Sc3TaNb2C6 (C2/m)

The starting structure is a calculated one from the Alexandria database (agm004647355).

Method
Structure relaxed by r2SCAN in our DFT code. Relaxed separately: PBEsol (our DFT code) and the machine-learned potential PET-MAD-S 1.6.

Computing times, on virtual CPUs of a shared AMD EPYC server
Method | k-points | One run
r2SCAN (our DFT code) | 7×7×6 | 78 s on 1 CPU
r2SCAN (VASP) | 7×7×6 | not given
PBEsol (our DFT code) | 7×7×6 | 50 s on 1 CPU
r2SCAN+SOC (our DFT code) | 7×7×6 | 93 s on 2 CPUs
HSE06 (our DFT code) | 7×7×6 | 60 s on 6 CPUs
PET-MAD-S 1.6 | n/a | under 1 s on 1 CPU
PBEsol+DMFT (w2dynamics) | 8×8×6 | not given
One run is the wall time to compute the 12-atom cell from scratch, at fixed geometry with those k-points, plus any analysis of its bands, orbitals and charges, which differs between methods. DMFT's k-points and times are for primitive cells, which can have fewer atoms, and one run covers its bands and all the iterations of its loop.

The formation energy's elemental references include diamond-cubic C. The density of states is a broadened average over interpolated bands, and can be 20% or more from the value at the Fermi level itself.

Structure
The crystal is monoclinic (C2/m). Its primitive cell in fractional coordinates:
a, b, c = 5.541, 5.541, 5.615 Å; α, β, γ = 99.48°, 99.48°, 120°
C 0.2463 0.2463 0.7349
C 0.7537 0.7537 0.2651
C 0.9103 0.5783 0.735
C 0.0897 0.4217 0.265
C 0.4217 0.0897 0.265
C 0.5783 0.9103 0.735
Sc 0 0 0
Sc 0.6671 0.3329 0
Sc 0.3329 0.6671 0
Nb 0.8334 0.1666 0.5
Nb 0.1666 0.8334 0.5
Ta 0.5 0.5 0.5

Properties
Formation energy (eV/atom): r2SCAN gives −0.841, PBEsol gives −0.718, PET-MAD-S 1.6 gives −0.791
Volume per atom (Å³): r2SCAN gives 11.75, PBEsol gives 11.46, PET-MAD-S 1.6 gives 11.84
Bulk modulus (GPa): PBEsol gives 242, PET-MAD-S 1.6 gives 213
Density of states within 0.4 eV of E_F (states/eV per atom): r2SCAN gives 0.15, PBEsol gives 0.17
Shear modulus (GPa): PBEsol gives 176, PET-MAD-S 1.6 gives 161
Debye temperature from elasticity (K): PBEsol gives 735, PET-MAD-S 1.6 gives 706
Highest phonon at Γ (cm⁻¹): PBEsol gives 703, PET-MAD-S 1.6 gives 680

It has no band gap in r2SCAN. It has none in HSE06 either. Dynamical mean-field theory (PBEsol+DMFT in w2dynamics; U = 3 eV and J = 0.48 eV on Nb d) describes the paramagnet at 600 K. Such results depend on U and J. The paramagnet is a Fermi liquid. It has a mass enhancement of 1.0 and no large unscreened d moment.

Stability
At 0 K, PBEsol finds no imaginary vibration at the zone centre.